YRh2Ga2 (P4/nmm)

The starting structure is a calculated one from the Open Quantum Materials Database.

Our DFT code relaxed the cell in r2SCAN, with our DFT code's soft PAW datasets, plane waves to 500 eV, Gaussian smearing of 0.1 eV. That geometry also served for the hybrid HSE06 (our DFT code). A copy was also relaxed with PBEsol (our DFT code) and the machine-learned potential PET-OMAD-S.

Computing times, on virtual CPUs of a shared AMD EPYC server
Method | k-points | One run
r2SCAN (our DFT code) | 8×8×4 | 79 s on 1 CPU
r2SCAN (VASP) | 8×8×4 | not given
PBEsol (our DFT code) | 8×8×4 | 43 s on 1 CPU
r2SCAN+SOC (our DFT code) | 8×8×4 | 78 s on 2 CPUs
HSE06 (our DFT code) | 8×8×4 | 59 s on 8 CPUs
HISS (our DFT code) | 8×8×4 | 66 s on 8 CPUs
PET-OMAD-S | n/a | under 1 s on 1 CPU
One run is the wall time to compute the 10-atom cell from scratch, at fixed geometry with those k-points, plus any analysis of its bands, orbitals and charges, which differs between methods.

HSE06 tends to make a metal's bands too wide and its moments too large, so a GGA is often nearer to measurement. The density of states is a broadened average over interpolated bands, and can be 20% or more from the value at the Fermi level itself.

{"space_group": "P4/nmm (No. 129, origin choice 1)", "abc_angstrom": [4.236, 4.236, 9.884], "angles": [90, 90, 90], "sites": [["Ga", "2b", 0, 0, 0.5], ["Ga", "2c", 0, 0.5, 0.126], ["Y", "2c", 0.5, 0, 0.2374], ["Rh", "2a", 0, 0, 0], ["Rh", "2c", 0, 0.5, 0.3712]]}

At 0 K, PBEsol finds no imaginary vibration at the zone centre.

Property | r2SCAN | HSE06 | PBEsol | PET-OMAD-S
Formation energy (eV/atom) | −0.884 | n/a | −0.805 | −0.811
Volume per atom (Å³) | 17.73 | n/a | 17.44 | 17.38
Bulk modulus (GPa) | n/a | n/a | 139 | 133
Density of states at E_F (states/eV per atom) | 0.48 | 0.40 | 0.51 | n/a
Highest phonon at Γ (cm⁻¹) | n/a | n/a | 272 | 275

It has no band gap in r2SCAN. It has none in HSE06 or HISS either.